EuCa2InN3 (Cmcm)

The starting structure is that of Ca3VN3 (Cmcm), with the Ca on one of its sites replaced by Eu, and V replaced by In.

Method
VASP relaxed the atoms and the lattice in PBE+U, with PBE PAW potentials (N, Ca_pv, In_d, Eu), a 520 eV cutoff, Gaussian smearing of 0.05 eV, U = 6 eV on Eu f and 3×3×5 k-points along the computed cell's own vectors. The spins are collinear and spin–orbit coupling is left out, so no moment has an orbital part. An atom's moment is the part within a sphere round it, so the atoms' moments needn't add up to the cell's.

Computing times, on virtual CPUs of a shared Intel Xeon server
Method | k-points | Work | Runs | Total CPU time
PBE+U (VASP) | 3×3×5 | 1 cell of 14 atoms, relaxed | 6 | 38 h
A total includes any relaxation, mostly from another method's geometry, and further runs for band edges, spin states, other properties or references, whose cells and meshes can differ.

The PBE+U formation energy is against the pure elements, each relaxed by the same method. It includes the fitted corrections of Wang et al. (2021) that the Materials Project uses: −0.361 eV for each N. In a test on known compounds, such values lay typically 0.05 eV per atom from measured enthalpies, and over 0.18 in one case of ten. It doesn't show whether the crystal is stable against other compounds.

Structure
The crystal is orthorhombic (Cmcm). Its 14-atom cell in fractional coordinates:
a, b, c = 6.979, 6.979, 5.205 Å; α, β, γ = 90°, 90°, 96.49°
N 0.8472 0.5987 0.25
N 0.1528 0.4013 0.75
N 0.8841 0.1159 0.25
N 0.1159 0.8841 0.75
N 0.4013 0.1528 0.25
N 0.5987 0.8472 0.75
Ca 0.6244 0.8659 0.25
Ca 0.3756 0.1341 0.75
Ca 0.8659 0.6244 0.75
Ca 0.1341 0.3756 0.25
In 0.3326 0.6674 0.75
In 0.6674 0.3326 0.25
Eu 0.8879 0.1121 0.75
Eu 0.1121 0.8879 0.25

Spin moments in μB, in the same order of atoms:
PBE+U: −0.01 −0.01 −0.08 −0.08 −0.01 −0.01 0.02 0.02 0.02 0.02 0.01 0.01 6.61 6.61

Results
Property | Method and value
Net spin moment of the 14-atom cell | PBE+U gives 13.96 μB
Formation energy | PBE+U gives −0.711 eV/atom
Volume | PBE+U gives 17.99 Å³ per atom

In PBE+U the state given has parallel spins, and no gap or one of under 0.1 eV. Its spins started with sizes of 7 μB on Eu. The crystal was relaxed from a start with parallel spins. No other order was tried, so the true one is left open. The relaxation kept the symmetry of the atoms and their starting spins. Any distortions of under 0.02 Å were then averaged out.